CoPtSSe (P-6m2)

This crystal was derived from Ni2SSe (P-6m2; itself made from NiSe by substitution) by making a 4 + 4 superlattice of Ni and Co (0001) planes, then replacing Ni by Pt.

Structure relaxed by PBE in the program VASP. Relaxed separately: the machine-learned potential MACE-MPA-0.

Computing times, on virtual CPUs of a shared server
Method | k-points | One run
PBE (VASP) | 11×11×2 | 4.1 min on 16 CPUs
r2SCAN (VASP) | 11×11×2 | 22 min on 16 CPUs
MACE-MPA-0 | n/a | under 1 s on 1 CPU
One run is the wall time to compute the 16-atom cell from scratch, at fixed geometry with those k-points, plus any analysis of its bands, orbitals and charges, which differs between methods.

A machine-learned potential finds that this structure, once disturbed, distorts and gains at least 145 meV per atom. The density of states is a broadened average over interpolated bands, and can be 20% or more from the value at the Fermi level itself. The formation energy's elemental references include the S8 molecule. Bulk CoPtSSe was computed with parallel spins. At its relaxed geometry under PBE, the lower of two antiparallel starts ends about 20 meV per magnetic atom lower, so the moment, gap and stability given are not the ground state's.

Property | Method and value
Formation energy (eV/atom) | PBE gives −0.033, MACE-MPA-0 gives −0.044
Spin moment per atom (μB) | PBE gives 0.26
Volume per atom (Å³) | PBE gives 15.98, MACE-MPA-0 gives 15.91
Density of states within 0.4 eV of E_F (states/eV per atom) | PBE gives 0.79

It has no band gap in PBE, and the states at the Fermi level are mainly Co d and Pt d. In Quantum ESPRESSO, PBE converged to another spin state. PBEsol in the program Quantum ESPRESSO disagrees on the spin moment per atom, giving 0.00 μB. r2SCAN in the program VASP disagrees on the density of states within 0.4 eV of E_F, giving 0.55 states/eV per atom.

At 0 K, MACE-MPA-0 finds it unstable, with imaginary vibration at the zone centre (down to 65i cm⁻¹).

The crystal is hexagonal (P-6m2). Its primitive cell in POSCAR format:
CoPtSSe
1.0
3.6763 0 0
-1.8382 3.1838 0
0 0 21.8461
S Co Pt Se
4 4 4 4
Direct
0 0 0.0107
0 0 0.2604
0 0 0.4896
0 0 0.7393
0.6667 0.3333 0.2039
0.6667 0.3333 0.435
0.6667 0.3333 0.315
0.6667 0.3333 0.5461
0.6667 0.3333 0.6735
0.6667 0.3333 0.9452
0.6667 0.3333 0.0765
0.6667 0.3333 0.8048
0.3333 0.6667 0.1473
0.3333 0.6667 0.375
0.3333 0.6667 0.6027
0.3333 0.6667 0.875